Relaxed structures: In5AlN2As4

One point defect at a time was put into In5AlN2As4: N vacancy (4-fold site); In vacancy (site 4 of 5); H interstitial. The perfect cell has 36 atoms. Its lattice was held, and the atoms relaxed.

In5AlN2As4 (P3m1), relaxed in r2SCAN:
{"group": "P3m1", "cell": {"a": 3.999, "c": 19.784}, "sites": [["Al", "1a", 0, 0, 0.6138], ["As", "1a", 0, 0, 0.9842], ["As", "1b", "1/3", "2/3", 0.1713], ["As", "1b", "1/3", "2/3", 0.6567], ["As", "1c", "2/3", "1/3", 0.3582], ["In", "1a", 0, 0, 0.1154], ["In", "1b", "1/3", "2/3", 0.3034], ["In", "1b", "1/3", "2/3", 0.79], ["In", "1c", "2/3", "1/3", 0.4915], ["In", "1c", "2/3", "1/3", 0.9274], ["N", "1a", 0, 0, 0.5193], ["N", "1c", "2/3", "1/3", 0.8187]]}

In5AlN2As4 (P3m1), relaxed in PBEsol:
{"group": "P3m1", "cell": {"a": 3.981, "c": 19.76}, "sites": [["Al", "1a", 0, 0, 0.3863], ["As", "1a", 0, 0, 0.0157], ["As", "1b", "1/3", "2/3", 0.343], ["As", "1b", "1/3", "2/3", 0.8284], ["As", "1c", "2/3", "1/3", 0.6412], ["In", "1a", 0, 0, 0.8848], ["In", "1b", "1/3", "2/3", 0.2099], ["In", "1b", "1/3", "2/3", 0.6966], ["In", "1c", "2/3", "1/3", 0.0733], ["In", "1c", "2/3", "1/3", 0.5077], ["N", "1a", 0, 0, 0.4812], ["N", "1c", "2/3", "1/3", 0.1817]]}

A neutral N vacancy (4-fold site) in In5AlN2As4 (P3m1), 36-atom cell, relaxed in r2SCAN:
{"group": "P31m", "cell": {"a": 6.926, "c": 19.784}, "sites": [["Al", "3c", 0, 0.6657, 0.3839], ["As", "1a", 0, 0, 0.6424], ["As", "2b", "1/3", "2/3", 0.6412], ["As", "3c", 0, 0.3324, 0.3393], ["As", "3c", 0, 0.3383, 0.8306], ["As", "3c", 0, 0.698, 0.0203], ["In", "1a", 0, 0, 0.1083], ["In", "1a", 0, 0, 0.5078], ["In", "2b", "1/3", "2/3", 0.0644], ["In", "2b", "1/3", "2/3", 0.5071], ["In", "3c", 0, 0.3346, 0.6977], ["In", "3c", 0, 0.384, 0.2061], ["In", "3c", 0, 0.6734, 0.888], ["N", "2b", "1/3", "2/3", 0.1756], ["N", "3c", 0, 0.6665, 0.4784]]}

A neutral N vacancy (4-fold site) in In5AlN2As4 (P3m1), 36-atom cell, relaxed in PBEsol:
{"group": "P31m", "cell": {"a": 6.895, "c": 19.76}, "sites": [["Al", "3c", 0, 0.3345, 0.6165], ["As", "1a", 0, 0, 0.3581], ["As", "2b", "1/3", "2/3", 0.3596], ["As", "3c", 0, 0.2921, 0.979], ["As", "3c", 0, 0.6608, 0.1695], ["As", "3c", 0, 0.6676, 0.6614], ["In", "1a", 0, 0, 0.4933], ["In", "1a", 0, 0, 0.8836], ["In", "2b", "1/3", "2/3", 0.4942], ["In", "2b", "1/3", "2/3", 0.9362], ["In", "3c", 0, 0.3257, 0.111], ["In", "3c", 0, 0.6166, 0.7948], ["In", "3c", 0, 0.6651, 0.302], ["N", "2b", "1/3", "2/3", 0.825], ["N", "3c", 0, 0.3336, 0.5215]]}

A neutral In vacancy (site 4 of 5) in In5AlN2As4 (P3m1), 36-atom cell, relaxed in r2SCAN:
{"group": "P31m", "cell": {"a": 6.926, "c": 19.784}, "sites": [["Al", "3c", 0, 0.3357, 0.3891], ["As", "1a", 0, 0, 0.3462], ["As", "1a", 0, 0, 0.8092], ["As", "2b", "1/3", "2/3", 0.3443], ["As", "2b", "1/3", "2/3", 0.826], ["As", "3c", 0, 0.3341, 0.0131], ["As", "3c", 0, 0.7338, 0.6476], ["In", "1a", 0, 0, 0.2125], ["In", "2b", "1/3", "2/3", 0.2115], ["In", "2b", "1/3", "2/3", 0.69], ["In", "3c", 0, 0.3142, 0.8796], ["In", "3c", 0, 0.6669, 0.5145], ["In", "3c", 0, 0.6681, 0.0724], ["N", "3c", 0, 0.3382, 0.4833], ["N", "3c", 0, 0.6669, 0.1811]]}

A neutral In vacancy (site 4 of 5) in In5AlN2As4 (P3m1), 36-atom cell, relaxed in PBEsol:
{"group": "P31m", "cell": {"a": 6.895, "c": 19.76}, "sites": [["Al", "3c", 0, 0.6639, 0.6098], ["As", "1a", 0, 0, 0.196], ["As", "1a", 0, 0, 0.6533], ["As", "2b", "1/3", "2/3", 0.1751], ["As", "2b", "1/3", "2/3", 0.6557], ["As", "3c", 0, 0.2572, 0.3509], ["As", "3c", 0, 0.6662, 0.9881], ["In", "1a", 0, 0, 0.7875], ["In", "2b", "1/3", "2/3", 0.3112], ["In", "2b", "1/3", "2/3", 0.7886], ["In", "3c", 0, 0.3318, 0.9275], ["In", "3c", 0, 0.3321, 0.4841], ["In", "3c", 0, 0.6889, 0.1218], ["N", "3c", 0, 0.3333, 0.8189], ["N", "3c", 0, 0.661, 0.5151]]}

A neutral H interstitial in In5AlN2As4 (P3m1), 36-atom cell, relaxed in r2SCAN:
37
Lattice="5.9983 3.4631 0 5.9983 -3.4631 0 0 0 -19.7843" pbc="T T T"
As 0.012 0.005 -19.47
As 3.998 0.011 -19.463
As 8.008 0.003 -19.47
In 2.003 -1.156 -18.354
In 6 -1.145 -18.368
In 10.009 -1.141 -18.354
N 1.996 -1.149 -16.193
N 5.998 -1.144 -16.208
N 9.999 -1.139 -16.193
In 4.002 -2.289 -15.65
In 7.993 -2.296 -15.691
In 5.991 1.157 -15.65
As 4.007 -2.267 -12.968
As 7.968 -2.282 -13.048
As 5.975 1.142 -12.968
Al 0.009 -0.004 -12.185
Al 8.015 0.009 -12.185
Al 3.93 0.05 -12.132
N 8.124 -0.005 -10.3
N 3.592 0.245 -10.279
N 6.075 3.372 -10.3
In 10.049 -0.981 -9.698
In 7.882 2.192 -9.698
In 6.621 -1.504 -9.632
H 4.286 -0.156 -9.638
As 2.072 -1.168 -7.079
As 6.026 -1.16 -7.107
As 4.056 2.268 -7.079
In 2.032 1.145 -5.977
In 10.05 1.102 -5.978
In 6.079 1.151 -5.978
As 4.034 -2.311 -3.379
As 2.029 1.148 -3.377
As 6.026 1.14 -3.379
In 0.029 -0.011 -2.279
In 4.025 -0.005 -2.272
In 8.031 -0.004 -2.279

A neutral H interstitial in In5AlN2As4 (P3m1), 36-atom cell, relaxed in PBEsol:
37
Lattice="5.9714 3.4476 0 5.9714 -3.4476 0 0 0 -19.7601" pbc="T T T"
As 0.012 0.003 -19.451
As 7.974 0.003 -19.451
As 3.98 0.011 -19.443
In 1.994 -1.151 -18.313
In 5.975 -1.141 -18.33
In 9.965 -1.136 -18.313
N 1.99 -1.146 -16.163
N 5.977 -1.142 -16.181
N 9.957 -1.135 -16.163
In 7.962 -2.288 -15.66
In 3.989 -2.28 -15.627
In 5.968 1.148 -15.627
As 4.006 -2.259 -12.962
As 7.947 -2.28 -13.023
As 5.959 1.124 -12.962
Al 7.995 0.011 -12.169
Al 5.988 3.428 -12.169
Al 3.93 0.039 -12.095
N 8.106 0.011 -10.283
N 6.042 3.332 -10.283
N 3.578 0.243 -10.243
In 6.544 -1.47 -9.69
In 10.001 -0.981 -9.684
In 7.849 2.187 -9.684
H 4.279 -0.162 -9.591
As 2.057 -1.158 -7.069
As 5.982 -1.145 -7.14
As 4.03 2.26 -7.069
In 7.969 -2.292 -5.989
In 6.045 1.139 -5.978
In 10.007 1.106 -5.978
As 4.012 -2.296 -3.382
As 2.013 1.146 -3.389
As 5.994 1.136 -3.382
In 0.026 -0.008 -2.276
In 4 -0.001 -2.268
In 7.991 -0.004 -2.276
